Relaxed structures: V6SiAs

A uniaxial stress strained V6SiAs along [001]. Positive strain is tensile. The atoms and the rest of the lattice relaxed, so that the only stress is the imposed one.

V6SiAs (Pm-3), -0.5% uniaxial strain along [001], relaxed in r2SCAN (VASP):
{"group": "Pmmm", "cell": {"a": 4.675, "b": 4.705, "c": 4.705}, "sites": [["As", "1h", 0.5, 0.5, 0.5], ["Si", "1a", 0, 0, 0], ["V", "2k", 0.2454, 0.5, 0], ["V", "2n", 0, 0.2445, 0.5], ["V", "2s", 0.5, 0, 0.246]]}

V6SiAs (Pm-3), -0.5% uniaxial strain along [001], relaxed in PBE (Quantum ESPRESSO):
{"group": "Pmmm", "cell": {"a": 4.694, "b": 4.725, "c": 4.726}, "sites": [["As", "1h", 0.5, 0.5, 0.5], ["Si", "1a", 0, 0, 0], ["V", "2k", 0.2444, 0.5, 0], ["V", "2n", 0, 0.2436, 0.5], ["V", "2s", 0.5, 0, 0.2451]]}

V6SiAs (Pm-3), -1% uniaxial strain along [001], relaxed in r2SCAN (VASP):
{"group": "Pmmm", "cell": {"a": 4.651, "b": 4.711, "c": 4.712}, "sites": [["As", "1h", 0.5, 0.5, 0.5], ["Si", "1a", 0, 0, 0], ["V", "2k", 0.2454, 0.5, 0], ["V", "2n", 0, 0.2438, 0.5], ["V", "2s", 0.5, 0, 0.2466]]}

V6SiAs (Pm-3), -1% uniaxial strain along [001], relaxed in PBE (Quantum ESPRESSO):
{"group": "Pmmm", "cell": {"a": 4.671, "b": 4.732, "c": 4.732}, "sites": [["As", "1h", 0.5, 0.5, 0.5], ["Si", "1a", 0, 0, 0], ["V", "2k", 0.2444, 0.5, 0], ["V", "2n", 0, 0.243, 0.5], ["V", "2s", 0.5, 0, 0.2459]]}

V6SiAs (Pm-3), -1.5% uniaxial strain along [001], relaxed in r2SCAN (VASP):
{"group": "Pmmm", "cell": {"a": 4.628, "b": 4.717, "c": 4.718}, "sites": [["As", "1h", 0.5, 0.5, 0.5], ["Si", "1a", 0, 0, 0], ["V", "2k", 0.2454, 0.5, 0], ["V", "2n", 0, 0.2432, 0.5], ["V", "2s", 0.5, 0, 0.2471]]}

V6SiAs (Pm-3), -1.5% uniaxial strain along [001], relaxed in PBE (Quantum ESPRESSO):
{"group": "Pmmm", "cell": {"a": 4.647, "b": 4.738, "c": 4.739}, "sites": [["As", "1h", 0.5, 0.5, 0.5], ["Si", "1a", 0, 0, 0], ["V", "2k", 0.2446, 0.5, 0], ["V", "2n", 0, 0.2424, 0.5], ["V", "2s", 0.5, 0, 0.2466]]}

V6SiAs (Pm-3), -1.5% uniaxial strain along [001], other dimensions held, relaxed in r2SCAN (VASP):
{"group": "Pmmm", "cell": {"a": 4.628, "b": 4.698, "c": 4.698}, "sites": [["As", "1h", 0.5, 0.5, 0.5], ["Si", "1a", 0, 0, 0], ["V", "2j", 0.2454, 0, 0.5], ["V", "2o", 0.5, 0.2468, 0], ["V", "2r", 0, 0.5, 0.2436]]}

V6SiAs (Pm-3), -1.5% uniaxial strain along [001], other dimensions held, relaxed in PBE (Quantum ESPRESSO):
{"group": "Pmmm", "cell": {"a": 4.647, "b": 4.718, "c": 4.718}, "sites": [["As", "1h", 0.5, 0.5, 0.5], ["Si", "1a", 0, 0, 0], ["V", "2j", 0.2446, 0, 0.5], ["V", "2o", 0.5, 0.2463, 0], ["V", "2r", 0, 0.5, 0.2429]]}
